Crystal record: BeCd2Zn2Te5 (R3m)

This crystal was modelled from BeHg2Zn2Te5 (R3m; itself made from HgTe by substitution) by replacing Hg by Cd.

Method
The geometry is from r2SCAN (500 eV cutoff) under symmetry constraints. Values from the hybrid HSE06 and PBEsol follow a separate relaxation.

Computing times, on virtual CPUs of a shared Intel Xeon server
Method | k-points | One run
r2SCAN | 6×6×6 | 2.7 min on 1 CPU
PBEsol | 6×6×6 | 2 min on 1 CPU
r2SCAN+SOC | 6×6×6 | 8.8 min on 2 CPUs
HISS | 4×4×4 | 2.6 min on 6 CPUs
HSE06 | 4×4×4 | 2.6 min on 8 CPUs
One run is the wall time to compute the 10-atom cell from scratch, at fixed geometry with those k-points, plus any analysis of its bands, orbitals and charges, which differs between methods. Semilocal runs correct the energies, forces and stresses of HISS and HSE06 for a coarse k-mesh, and a single run's time leaves them out.

Spin-orbit coupling is left out of the properties listed below, though the crystal holds Te. The HSE06 k-mesh is coarse, which can put its gap about 0.05 eV off.

Properties
Property | Method and value
Band gap (eV) | r2SCAN gives 1.41, HSE06 gives 1.82, PBEsol gives 0.90
Formation energy (eV/atom) | r2SCAN gives −0.494, HSE06 gives −0.533, PBEsol gives −0.334
Volume per atom (Å³) | r2SCAN gives 29.97, HSE06 gives 30.11, PBEsol gives 29.15
Bulk modulus (GPa) | PBEsol gives 47
Harmonic-mean electron mass (m_e) | r2SCAN gives 0.123, HSE06 gives 0.127, PBEsol gives 0.092
Harmonic-mean hole mass (m_e) | r2SCAN gives 0.30, HSE06 gives 0.31, PBEsol gives 0.24

In r2SCAN the gap is direct; the valence edge is mainly Te p; the conduction edge is mainly Zn s, Te s and Cd s.

Stability
At 0 K, r2SCAN finds no imaginary vibration at the zone centre, though PBEsol finds a vibration that is very soft or unstable.

Structure
The crystal is trigonal (R3m). Its primitive cell in fractional coordinates:
a, b, c = 4.373, 4.373, 18.274 Å; α, β, γ = 90°, 96.87°, 120°
Be 0.3991 0.1995 0.5986
Zn 0.1894 0.5947 0.7841
Zn 0.6109 0.8054 0.4163
Te 0.8881 0.944 0.8322
Te 0.0919 0.5459 0.6378
Te 0.3093 0.1546 0.4639
Te 0.5139 0.757 0.2709
Te 0.7013 0.3507 0.052
Cd 0.9917 0.9958 0.9875
Cd 0.8045 0.4023 0.2068